Relaxed structures: ZrSiS

One point defect at a time was put into ZrSiS: S vacancy; Zr vacancy; B interstitial. The perfect cell has 24 atoms. Its lattice was held, and the atoms relaxed.

A neutral S vacancy in ZrSiS (P4/nmm), 24-atom cell, relaxed in LDA (GPAW):
{"group": "I4mm", "cell": {"a": 6.983, "c": 15.961}, "sites": [["S", "2a", 0, 0, 0.8086], ["S", "4b", 0, 0.5, 0.3106], ["S", "8c", 0.247, 0.247, 0.1923], ["Si", "8d", 0, 0.2487, 0.4981], ["Si", "8d", 0, 0.2501, 0.0001], ["Zr", "2a", 0, 0, 0.1369], ["Zr", "2a", 0, 0, 0.6353], ["Zr", "4b", 0, 0.5, 0.1361], ["Zr", "8c", 0.2466, 0.2466, 0.8635]]}

A neutral Zr vacancy in ZrSiS (P4/nmm), 24-atom cell, relaxed in LDA (GPAW):
{"group": "I4mm", "cell": {"a": 6.983, "c": 15.961}, "sites": [["S", "2a", 0, 0, 0.4381], ["S", "2a", 0, 0, 0.9408], ["S", "4b", 0, 0.5, 0.4412], ["S", "8c", 0.2494, 0.2494, 0.5612], ["Si", "8d", 0, 0.2473, 0.7493], ["Si", "8d", 0, 0.2505, 0.2494], ["Zr", "2a", 0, 0, 0.1081], ["Zr", "4b", 0, 0.5, 0.1104], ["Zr", "8c", 0.2495, 0.2495, 0.3889]]}

A neutral B interstitial in ZrSiS (P4/nmm), 24-atom cell, relaxed in LDA (GPAW):
{"group": "I4mm", "cell": {"a": 6.983, "c": 15.961}, "sites": [["B", "2a", 0, 0, 0.4291], ["S", "2a", 0, 0, 0.3062], ["S", "2a", 0, 0, 0.8075], ["S", "4b", 0, 0.5, 0.3118], ["S", "8c", 0.2494, 0.2494, 0.1908], ["Si", "8d", 0, 0.2503, 0.9989], ["Si", "8d", 0, 0.2561, 0.5021], ["Zr", "2a", 0, 0, 0.1305], ["Zr", "2a", 0, 0, 0.635], ["Zr", "4b", 0, 0.5, 0.1371], ["Zr", "8c", 0.2485, 0.2485, 0.8658]]}
